In3Bi3Te5Se (Cm)

This crystal was modelled from InBiTe2 (R3m) by replacing 16.7% of the Te by Se in an ordered pattern.

How was it computed?
The geometry is from PBEsol (our DFT code, 420 eV cutoff) under symmetry constraints. Values from the hybrid HSE06 (VASP) and the machine-learned potential MACE-MPA-0 follow a separate relaxation.

Computing times, on virtual CPUs of a shared AMD EPYC server
Method | k-points | One run
PBEsol (our DFT code) | 4×4×4 | 1.8 min on 1 CPU
r2SCAN (our DFT code) | 4×4×4 | 81 s on 1 CPU
B3PW91 (VASP) | 3×3×2 | not given
HSE06 (VASP) | 2×2×2 | not given
MACE-MPA-0 | n/a | under 1 s on 1 CPU
One run is the wall time to compute the 12-atom cell from scratch, at fixed geometry with those k-points, plus any analysis of its bands, orbitals and charges, which differs between methods. Semilocal runs correct the energies, forces and stresses of HSE06 (VASP) for a coarse k-mesh, and a single run's time leaves them out.

Spin-orbit coupling is left out of the properties listed below, though the crystal holds Bi and Te. The HSE06 k-mesh is coarse, which can put its gap about 0.1 eV off.

What does the calculation predict?
Property | Method and value
Band gap (eV) | PBEsol gives 0.00, HSE06 gives 0.53
Formation energy (eV/atom) | PBEsol gives −0.211, HSE06 gives −0.260, MACE-MPA-0 gives −0.273
Volume per atom (Å³) | PBEsol gives 32.26, HSE06 gives 34.26, MACE-MPA-0 gives 34.92
Bulk modulus (GPa) | PBEsol gives 32, MACE-MPA-0 gives 26
Harmonic-mean electron mass (m_e) | HSE06 gives 0.154
Harmonic-mean hole mass (m_e) | HSE06 gives 0.16

It has no band gap in PBEsol.

What is known of its stability?
At 0 K, PBEsol finds no imaginary vibration at the zone centre. Its PBEsol energy of mixing from InBiTe2 and InBiSe2 in the R3m structure is +7 meV/atom.

Where are the atoms?
Monoclinic, Cm (No. 8), with a = 7.500 Å, b = 13.003 Å, c = 8.329 Å, β = 107.6°
In 4b (0.176, 0.3415, 0.503), 2a (0.152, 0, 0.497)
Se 2a (0.925, 0, 0.781)
Te 4b (0.419, 0.1661, 0.759), 4b (0.248, 0.1691, 0.235), 2a (0.738, 0, 0.226)
Bi 4b (0.337, 0.3360, 0.996), 2a (0.321, 0, 0.995)